Relaxed structures: BaLaTe2

One point defect at a time was put into BaLaTe2: La vacancy; Ba-on-La antisite. The perfect cell has 32 atoms. Its lattice was held, and the atoms relaxed.

BaLaTe2 (P4/mmm), relaxed in r2SCAN+D4 (our DFT code):
{"group": "P4/mmm", "cell": {"a": 4.753, "c": 6.715}, "sites": [["Ba", "1a", 0, 0, 0], ["La", "1d", 0.5, 0.5, 0.5], ["Te", "1b", 0, 0, 0.5], ["Te", "1c", 0.5, 0.5, 0]]}

A neutral La vacancy in BaLaTe2 (P4/mmm), 32-atom cell, relaxed in r2SCAN (our DFT code):
{"group": "I4/mmm", "cell": {"a": 13.489, "c": 13.476}, "sites": [["Ba", "16n", 0, 0.2473, 0.248], ["La", "2b", 0, 0, 0.5], ["La", "4c", 0, 0.5, 0], ["La", "8h", 0.2497, 0.2497, 0.5], ["Te", "4d", 0, 0.5, 0.25], ["Te", "4e", 0, 0, 0.2651], ["Te", "8f", 0.25, 0.25, 0.25], ["Te", "8i", 0, 0.2588, 0], ["Te", "8j", 0, 0.2523, 0.5]]}

A neutral La vacancy in BaLaTe2 (P4/mmm), 32-atom cell, relaxed in PBEsol (VASP):
{"group": "I4/mmm", "cell": {"a": 13.259, "c": 13.233}, "sites": [["Ba", "16n", 0, 0.2476, 0.2482], ["La", "2b", 0, 0, 0.5], ["La", "4c", 0, 0.5, 0], ["La", "8h", 0.25, 0.25, 0.5], ["Te", "4d", 0, 0.5, 0.25], ["Te", "4e", 0, 0, 0.2636], ["Te", "8f", 0.25, 0.25, 0.25], ["Te", "8i", 0, 0.2571, 0], ["Te", "8j", 0, 0.2521, 0.5]]}

A neutral La vacancy in BaLaTe2 (P4/mmm), 32-atom cell, relaxed in r2SCAN+D4 (our DFT code):
{"group": "I4/mmm", "cell": {"a": 13.444, "c": 13.431}, "sites": [["Ba", "16n", 0, 0.2473, 0.248], ["La", "2b", 0, 0, 0.5], ["La", "4c", 0, 0.5, 0], ["La", "8h", 0.2498, 0.2498, 0.5], ["Te", "4d", 0, 0.5, 0.25], ["Te", "4e", 0, 0, 0.2645], ["Te", "8f", 0.25, 0.25, 0.25], ["Te", "8i", 0, 0.258, 0], ["Te", "8j", 0, 0.2522, 0.5]]}

A neutral Ba-on-La antisite in BaLaTe2 (P4/mmm), 32-atom cell, relaxed in r2SCAN (our DFT code):
{"group": "I4/mmm", "cell": {"a": 13.489, "c": 13.476}, "sites": [["Ba", "2a", 0, 0, 0], ["Ba", "16n", 0, 0.2504, 0.2504], ["La", "2b", 0, 0, 0.5], ["La", "4c", 0, 0.5, 0], ["La", "8h", 0.2479, 0.2479, 0.5], ["Te", "4d", 0, 0.5, 0.25], ["Te", "4e", 0, 0, 0.259], ["Te", "8f", 0.25, 0.25, 0.25], ["Te", "8i", 0, 0.2576, 0], ["Te", "8j", 0, 0.2501, 0.5]]}

A neutral Ba-on-La antisite in BaLaTe2 (P4/mmm), 32-atom cell, relaxed in PBEsol (VASP):
{"group": "I4/mmm", "cell": {"a": 13.259, "c": 13.233}, "sites": [["Ba", "2a", 0, 0, 0], ["Ba", "16n", 0, 0.2504, 0.2503], ["La", "2b", 0, 0, 0.5], ["La", "4c", 0, 0.5, 0], ["La", "8h", 0.2483, 0.2483, 0.5], ["Te", "4d", 0, 0.5, 0.25], ["Te", "4e", 0, 0, 0.2588], ["Te", "8f", 0.25, 0.25, 0.25], ["Te", "8i", 0, 0.2573, 0], ["Te", "8j", 0, 0.2501, 0.5]]}

A neutral Ba-on-La antisite in BaLaTe2 (P4/mmm), 32-atom cell, relaxed in r2SCAN+D4 (our DFT code):
{"group": "I4/mmm", "cell": {"a": 13.444, "c": 13.431}, "sites": [["Ba", "2a", 0, 0, 0], ["Ba", "16n", 0, 0.2504, 0.2503], ["La", "2b", 0, 0, 0.5], ["La", "4c", 0, 0.5, 0], ["La", "8h", 0.248, 0.248, 0.5], ["Te", "4d", 0, 0.5, 0.25], ["Te", "4e", 0, 0, 0.2588], ["Te", "8f", 0.25, 0.25, 0.25], ["Te", "8i", 0, 0.2574, 0], ["Te", "8j", 0, 0.2501, 0.5]]}
